Relaxed structures: CdSiP2

In CdSiP2, one Si atom in 8 was replaced by Ni, Zn or Se. All runs used one cell of 32 atoms, in which the atoms and the lattice relaxed.

Ni substituting for Si in CdSiP2 (I-42d), 1 in 8, relaxed in r2SCAN (our DFT code):
{"group": "I-4", "cell": {"a": 8.039, "c": 20.886}, "sites": [["Cd", "4e", 0, 0, 0.251], ["Cd", "4f", 0, 0.5, 0.5038], ["Cd", "8g", 0.2468, 0.2498, 0.6242], ["Ni", "2b", 0, 0, 0.5], ["P", "8g", 0.0212, 0.7711, 0.0618], ["P", "8g", 0.0223, 0.2721, 0.8124], ["P", "8g", 0.0236, 0.2733, 0.3131], ["P", "8g", 0.0246, 0.7796, 0.5603], ["Si", "2a", 0, 0, 0], ["Si", "2c", 0, 0.5, 0.25], ["Si", "2d", 0, 0.5, 0.75], ["Si", "8g", 0.249, 0.7493, 0.6237]]}

Ni substituting for Si in CdSiP2 (I-42d), 1 in 8, relaxed in PBEsol (our DFT code):
{"group": "I-4", "cell": {"a": 7.957, "c": 20.95}, "sites": [["Cd", "4e", 0, 0, 0.2513], ["Cd", "4f", 0, 0.5, 0.5047], ["Cd", "8g", 0.2482, 0.2514, 0.6243], ["Ni", "2b", 0, 0, 0.5], ["P", "8g", 0.0204, 0.7686, 0.0615], ["P", "8g", 0.021, 0.2717, 0.3133], ["P", "8g", 0.0213, 0.7806, 0.5606], ["P", "8g", 0.0214, 0.2698, 0.8122], ["Si", "2a", 0, 0, 0], ["Si", "2c", 0, 0.5, 0.25], ["Si", "2d", 0, 0.5, 0.75], ["Si", "8g", 0.2478, 0.7499, 0.6236]]}

Ni substituting for Si in CdSiP2 (I-42d), 1 in 8, relaxed in r2SCAN+rVV10 (our DFT code):
{"group": "I-4", "cell": {"a": 8.023, "c": 20.762}, "sites": [["Cd", "4e", 0, 0, 0.251], ["Cd", "4f", 0, 0.5, 0.5037], ["Cd", "8g", 0.2462, 0.2499, 0.6243], ["Ni", "2b", 0, 0, 0.5], ["P", "8g", 0.0204, 0.7709, 0.0618], ["P", "8g", 0.0223, 0.2719, 0.8125], ["P", "8g", 0.0235, 0.273, 0.3132], ["P", "8g", 0.0245, 0.7789, 0.5599], ["Si", "2a", 0, 0, 0], ["Si", "2c", 0, 0.5, 0.25], ["Si", "2d", 0, 0.5, 0.75], ["Si", "8g", 0.2492, 0.7493, 0.6235]]}

Ni substituting for Si in CdSiP2 (I-42d), 1 in 8, relaxed in LDA (CP2K):
{"group": "I-4", "cell": {"a": 7.901, "c": 20.84}, "sites": [["Cd", "4e", 0, 0, 0.2513], ["Cd", "4f", 0, 0.5, 0.505], ["Cd", "8g", 0.2476, 0.2519, 0.6243], ["Ni", "2b", 0, 0, 0.5], ["P", "8g", 0.0202, 0.7686, 0.0614], ["P", "8g", 0.021, 0.272, 0.3133], ["P", "8g", 0.0218, 0.7816, 0.5604], ["P", "8g", 0.022, 0.27, 0.8122], ["Si", "2a", 0, 0, 0], ["Si", "2c", 0, 0.5, 0.25], ["Si", "2d", 0, 0.5, 0.75], ["Si", "8g", 0.2479, 0.7502, 0.6236]]}

Zn substituting for Si in CdSiP2 (I-42d), 1 in 8, relaxed in r2SCAN (our DFT code):
{"group": "I-4", "cell": {"a": 8.002, "c": 21.399}, "sites": [["Cd", "4e", 0, 0, 0.2551], ["Cd", "4f", 0, 0.5, 0.5022], ["Cd", "8g", 0.2464, 0.7518, 0.874], ["P", "8g", 0.0217, 0.2671, 0.8092], ["P", "8g", 0.0222, 0.7687, 0.567], ["P", "8g", 0.0235, 0.7719, 0.062], ["P", "8g", 0.0235, 0.2761, 0.3138], ["Si", "2a", 0, 0, 0], ["Si", "2c", 0, 0.5, 0.25], ["Si", "2d", 0, 0.5, 0.75], ["Si", "8g", 0.2446, 0.2502, 0.874], ["Zn", "2b", 0, 0, 0.5]]}

Zn substituting for Si in CdSiP2 (I-42d), 1 in 8, relaxed in PBEsol (our DFT code):
{"group": "I-4", "cell": {"a": 7.931, "c": 21.404}, "sites": [["Cd", "4e", 0, 0, 0.2554], ["Cd", "4f", 0, 0.5, 0.5025], ["Cd", "8g", 0.2452, 0.7524, 0.8739], ["P", "8g", 0.0195, 0.7683, 0.5666], ["P", "8g", 0.021, 0.2651, 0.8092], ["P", "8g", 0.0214, 0.2746, 0.3141], ["P", "8g", 0.0218, 0.7699, 0.0619], ["Si", "2a", 0, 0, 0], ["Si", "2c", 0, 0.5, 0.25], ["Si", "2d", 0, 0.5, 0.75], ["Si", "8g", 0.245, 0.2506, 0.8743], ["Zn", "2b", 0, 0, 0.5]]}

Zn substituting for Si in CdSiP2 (I-42d), 1 in 8, relaxed in r2SCAN+rVV10 (our DFT code):
{"group": "I-4", "cell": {"a": 7.977, "c": 21.326}, "sites": [["Cd", "4e", 0, 0, 0.2553], ["Cd", "4f", 0, 0.5, 0.5022], ["Cd", "8g", 0.2462, 0.7519, 0.874], ["P", "8g", 0.0216, 0.2667, 0.8092], ["P", "8g", 0.0218, 0.7686, 0.5669], ["P", "8g", 0.0231, 0.7716, 0.062], ["P", "8g", 0.0232, 0.2759, 0.3139], ["Si", "2a", 0, 0, 0], ["Si", "2c", 0, 0.5, 0.25], ["Si", "2d", 0, 0.5, 0.75], ["Si", "8g", 0.2447, 0.2502, 0.8741], ["Zn", "2b", 0, 0, 0.5]]}

Zn substituting for Si in CdSiP2 (I-42d), 1 in 8, relaxed in LDA (CP2K):
{"group": "I-4", "cell": {"a": 7.88, "c": 21.283}, "sites": [["Cd", "4e", 0, 0, 0.2552], ["Cd", "4f", 0, 0.5, 0.5024], ["Cd", "8g", 0.2454, 0.7519, 0.8738], ["P", "8g", 0.0199, 0.7685, 0.5665], ["P", "8g", 0.0212, 0.2654, 0.8093], ["P", "8g", 0.0217, 0.7701, 0.0619], ["P", "8g", 0.0217, 0.2748, 0.314], ["Si", "2a", 0, 0, 0], ["Si", "2c", 0, 0.5, 0.25], ["Si", "2d", 0, 0.5, 0.75], ["Si", "8g", 0.245, 0.2505, 0.8744], ["Zn", "2b", 0, 0, 0.5]]}

Se substituting for Si in CdSiP2 (I-42d), 1 in 8, relaxed in r2SCAN (our DFT code):
{"group": "I-4", "cell": {"a": 8.088, "c": 21.277}, "sites": [["Cd", "4e", 0, 0, 0.2556], ["Cd", "4f", 0, 0.5, 0.0013], ["Cd", "8g", 0.2426, 0.2488, 0.1278], ["P", "8g", 0.0206, 0.2678, 0.8089], ["P", "8g", 0.0217, 0.7522, 0.5706], ["P", "8g", 0.0244, 0.7741, 0.0625], ["P", "8g", 0.0261, 0.2769, 0.3133], ["Se", "2b", 0, 0, 0.5], ["Si", "2a", 0, 0, 0], ["Si", "2c", 0, 0.5, 0.25], ["Si", "2d", 0, 0.5, 0.75], ["Si", "8g", 0.2427, 0.2467, 0.8726]]}

Se substituting for Si in CdSiP2 (I-42d), 1 in 8, relaxed in PBEsol (our DFT code):
{"group": "I-4", "cell": {"a": 8.017, "c": 21.279}, "sites": [["Cd", "4e", 0, 0, 0.2555], ["Cd", "4f", 0, 0.5, 0.0012], ["Cd", "8g", 0.2421, 0.2485, 0.1278], ["P", "8g", 0.0192, 0.7515, 0.5702], ["P", "8g", 0.0194, 0.2662, 0.809], ["P", "8g", 0.0231, 0.7723, 0.0625], ["P", "8g", 0.0242, 0.2752, 0.3134], ["Se", "2b", 0, 0, 0.5], ["Si", "2a", 0, 0, 0], ["Si", "2c", 0, 0.5, 0.25], ["Si", "2d", 0, 0.5, 0.75], ["Si", "8g", 0.243, 0.2473, 0.8729]]}

Se substituting for Si in CdSiP2 (I-42d), 1 in 8, relaxed in r2SCAN+rVV10 (our DFT code):
{"group": "I-4", "cell": {"a": 8.064, "c": 21.191}, "sites": [["Cd", "4e", 0, 0, 0.2557], ["Cd", "4f", 0, 0.5, 0.0015], ["Cd", "8g", 0.2425, 0.2488, 0.1278], ["P", "8g", 0.0203, 0.2674, 0.8088], ["P", "8g", 0.0212, 0.752, 0.5704], ["P", "8g", 0.0243, 0.7739, 0.0625], ["P", "8g", 0.0259, 0.2767, 0.3134], ["Se", "2b", 0, 0, 0.5], ["Si", "2a", 0, 0, 0], ["Si", "2c", 0, 0.5, 0.25], ["Si", "2d", 0, 0.5, 0.75], ["Si", "8g", 0.2426, 0.2469, 0.8727]]}

Se substituting for Si in CdSiP2 (I-42d), 1 in 8, relaxed in LDA (CP2K):
{"group": "I-4", "cell": {"a": 7.962, "c": 21.179}, "sites": [["Cd", "4e", 0, 0, 0.2555], ["Cd", "4f", 0, 0.5, 0.0014], ["Cd", "8g", 0.2424, 0.2488, 0.1277], ["P", "8g", 0.0193, 0.2662, 0.809], ["P", "8g", 0.0196, 0.7512, 0.5702], ["P", "8g", 0.0232, 0.7726, 0.0625], ["P", "8g", 0.0246, 0.2754, 0.3134], ["Se", "2b", 0, 0, 0.5], ["Si", "2a", 0, 0, 0], ["Si", "2c", 0, 0.5, 0.25], ["Si", "2d", 0, 0.5, 0.75], ["Si", "8g", 0.2427, 0.2473, 0.8728]]}
